Relaxed structures: Pd2Sn4Sb

One point defect at a time was put into Pd2Sn4Sb: Sb-on-Pd antisite; Sn vacancy (4-fold site); Sn-on-Sb antisite. The perfect cell has 28 atoms. Its lattice was held, and the atoms relaxed.

A neutral Sb-on-Pd antisite in Pd2Sn4Sb (R-3m), 28-atom cell, relaxed in r2SCAN:
{"group": "R3m", "cell": {"a": 9.056, "c": 28.545}, "sites": [["Pd", "3a", 0, 0, 0.602], ["Pd", "9b", 0.0048, 0.5024, 0.3988], ["Pd", "9b", 0.0102, 0.5051, 0.6016], ["Sb", "3a", 0, 0, 0.3869], ["Sb", "3a", 0, 0, 0.5022], ["Sb", "9b", 0.0019, 0.5009, 0.5015], ["Sn", "3a", 0, 0, 0.1093], ["Sn", "3a", 0, 0, 0.2867], ["Sn", "3a", 0, 0, 0.6999], ["Sn", "3a", 0, 0, 0.8951], ["Sn", "9b", 0.0051, 0.5026, 0.3001], ["Sn", "9b", 0.0319, 0.5159, 0.6976], ["Sn", "9b", 0.1684, 0.3368, 0.2289], ["Sn", "9b", 0.1727, 0.3453, 0.4441]]}

A neutral Sb-on-Pd antisite in Pd2Sn4Sb (R-3m), 28-atom cell, relaxed in PBEsol:
{"group": "R3m", "cell": {"a": 9.012, "c": 28.252}, "sites": [["Pd", "3a", 0, 0, 0.8988], ["Pd", "9b", 0.1687, 0.3374, 0.4336], ["Pd", "9b", 0.1708, 0.3416, 0.232], ["Sb", "3a", 0, 0, 0.1115], ["Sb", "3a", 0, 0, 0.998], ["Sb", "9b", 0.1672, 0.3344, 0.3317], ["Sn", "3a", 0, 0, 0.2125], ["Sn", "3a", 0, 0, 0.3901], ["Sn", "3a", 0, 0, 0.6046], ["Sn", "3a", 0, 0, 0.7999], ["Sn", "9b", 0.0031, 0.5015, 0.6052], ["Sn", "9b", 0.0119, 0.5059, 0.3899], ["Sn", "9b", 0.1691, 0.3383, 0.5336], ["Sn", "9b", 0.1826, 0.3651, 0.1355]]}

A neutral Sn vacancy (4-fold site) in Pd2Sn4Sb (R-3m), 28-atom cell, relaxed in r2SCAN:
{"group": "R3m", "cell": {"a": 9.056, "c": 28.545}, "sites": [["Pd", "3a", 0, 0, 0.4097], ["Pd", "3a", 0, 0, 0.606], ["Pd", "9b", 0.0136, 0.5068, 0.6001], ["Pd", "9b", 0.1678, 0.3356, 0.7287], ["Sb", "3a", 0, 0, 0.5096], ["Sb", "9b", 0.1721, 0.3442, 0.8319], ["Sn", "3a", 0, 0, 0.0931], ["Sn", "3a", 0, 0, 0.7013], ["Sn", "3a", 0, 0, 0.8887], ["Sn", "9b", 0.0119, 0.506, 0.9004], ["Sn", "9b", 0.1683, 0.3367, 0.6337], ["Sn", "9b", 0.1694, 0.3388, 0.4391], ["Sn", "9b", 0.1795, 0.3589, 0.0298]]}

A neutral Sn vacancy (4-fold site) in Pd2Sn4Sb (R-3m), 28-atom cell, relaxed in PBEsol:
{"group": "R3m", "cell": {"a": 9.012, "c": 28.252}, "sites": [["Pd", "3a", 0, 0, 0.09], ["Pd", "3a", 0, 0, 0.8957], ["Pd", "9b", 0.0013, 0.5006, 0.1039], ["Pd", "9b", 0.1735, 0.347, 0.2338], ["Sb", "3a", 0, 0, 0.9918], ["Sb", "9b", 0.0156, 0.5078, 0.0015], ["Sn", "3a", 0, 0, 0.4076], ["Sn", "3a", 0, 0, 0.6121], ["Sn", "3a", 0, 0, 0.7994], ["Sn", "9b", 0.0038, 0.5019, 0.1998], ["Sn", "9b", 0.0057, 0.5029, 0.3932], ["Sn", "9b", 0.0279, 0.5139, 0.8037], ["Sn", "9b", 0.1734, 0.3468, 0.932]]}

A neutral Sn-on-Sb antisite in Pd2Sn4Sb (R-3m), 28-atom cell, relaxed in r2SCAN:
{"group": "R-3m", "cell": {"a": 9.056, "c": 28.545}, "sites": [["Pd", "6c", 0, 0, 0.1003], ["Pd", "18h", 0.0019, 0.5009, 0.8965], ["Sb", "9e", 0, 0.5, 0], ["Sn", "3a", 0, 0, 0], ["Sn", "6c", 0, 0, 0.1987], ["Sn", "6c", 0, 0, 0.3955], ["Sn", "18h", 0.0004, 0.5002, 0.7995], ["Sn", "18h", 0.0014, 0.5007, 0.395]]}

A neutral Sn-on-Sb antisite in Pd2Sn4Sb (R-3m), 28-atom cell, relaxed in PBEsol:
{"group": "R-3m", "cell": {"a": 9.012, "c": 28.252}, "sites": [["Pd", "6c", 0, 0, 0.0998], ["Pd", "18h", 0.0018, 0.5009, 0.8973], ["Sb", "9e", 0, 0.5, 0], ["Sn", "3a", 0, 0, 0], ["Sn", "6c", 0, 0, 0.1988], ["Sn", "6c", 0, 0, 0.3954], ["Sn", "18h", 0.0004, 0.5002, 0.7994], ["Sn", "18h", 0.0015, 0.5007, 0.3949]]}
